Relaxed structures: GeSi2O6

The amount of H in GeSi2O6 was varied, by putting it in place of one O atom (site 2 of 3) in cells of 36 and 9 atoms. In each cell the atoms and the lattice relaxed.

H substituting for O (site 2 of 3) in GeSi2O6 (C2), 4.17% H, spin-polarized, relaxed in PBE (VASP):
36
Lattice="-0.1643 5.0336 5.6373 -0.009 -4.9806 5.5916 8.9232 -0.1371 -0.1353" pbc="T T T"
O 3.809 -0.905 1.271
Si 6.791 1.115 1.769
Si 2.342 -1.334 1.871
O 7.031 -0.402 2.32
O 2.407 2.237 2.523
O 1.882 -0.282 3.037
O 6.223 2.039 2.995
Si 6.643 -1.473 3.486
Si 1.965 1.205 3.708
H 5.314 -1.088 4.074
O 0.49 1.621 4.287
O 0.643 -3.383 4.434
O 7.714 -1.391 4.716
O 3.25 -3.896 4.844
O 7.54 3.528 4.821
O 3.039 1.276 4.941
Ge 4.466 -4.964 5.516
Ge 8.792 2.478 5.46
Ge -0.009 -2.275 5.62
Ge 4.248 0.092 5.575
O 5.705 -3.877 6.129
O 5.625 1.102 6.137
O 1.239 -1.219 6.242
O 1.083 3.68 6.292
O 8.201 1.417 6.731
O 8.213 -3.305 6.818
O 3.663 -0.608 7.129
Si 6.731 1.014 7.332
Si 2.22 -1.227 7.557
O 6.828 -0.456 8.024
O 2.324 2.236 8.204
O 6.34 2.065 8.524
O 1.597 -0.287 8.742
Si 6.385 -1.452 9.243
Si 1.88 1.189 9.375
O 4.964 -0.989 9.918

H substituting for O (site 2 of 3) in GeSi2O6 (C2), 16.7% H, spin-polarized, relaxed in PBE (VASP):
9
Lattice="0.5277 -4.9957 -0.2348 -5.1645 2.9648 0.5358 0.5208 -0.2619 -5.9326" pbc="T T T"
Ge 0.551 -2.583 -5.892
O -3.207 1.398 -4.882
O -0.198 -3.03 -4.312
Si -1.634 -3.674 -3.855
O -1.959 -0.221 -3.136
O -2.187 -2.813 -2.577
Si -2.214 -1.305 -1.935
H -3.531 -1.063 -1.307
O -1.037 -1.137 -0.797
